Ba3Cu2As4 (C2/m)

This crystal was derived from Ba3Zn2As4 (C2/m) by replacing Zn by Cu.

VASP relaxed the cell in PBE, with PBE PAW potentials (Cu, As, Ba_sv), a 500 eV cutoff, Gaussian smearing of 0.1 eV. A copy was also relaxed with the machine-learned potential PET-OMat-S.

Computing times, on virtual CPUs of a shared server
Method | k-points | One run
PBE (VASP) | 7×5×7 | 3.1 min on 4 CPUs
PET-OMat-S | n/a | under 1 s on 1 CPU
One run is the wall time to compute the 9-atom cell from scratch, at fixed geometry with those k-points, plus any analysis of its bands, orbitals and charges, which differs between methods.

The density of states is a broadened average over interpolated bands, and can be 20% or more from the value at the Fermi level itself.

The crystal is monoclinic (C2/m). Its primitive cell in POSCAR format:
Ba3Cu2As4
1.0
0 4.4233 0
-2.8944 0 6.6826
8.5725 -2.2117 0.0026
Cu As Ba
2 4 3
Direct
0.6656 0.9621 0.3312
0.3344 0.0379 0.6688
0.7944 0.8693 0.5888
0.2056 0.1307 0.4112
0.5152 0.6805 0.0305
0.4848 0.3195 0.9695
0.8527 0.4017 0.7055
0.1473 0.5983 0.2945
0 0 0

Property | Method and value
Formation energy (eV/atom) | PBE gives −0.715, PET-OMat-S gives −0.712
Volume per atom (Å³) | PBE gives 28.16, PET-OMat-S gives 27.98
Bulk modulus (GPa) | PET-OMat-S gives 38
Density of states at E_F (states/eV per atom) | PBE gives 0.56

It has no band gap in PBE.

At 0 K, PET-OMat-S finds no imaginary vibration in a supercell of 18 atoms.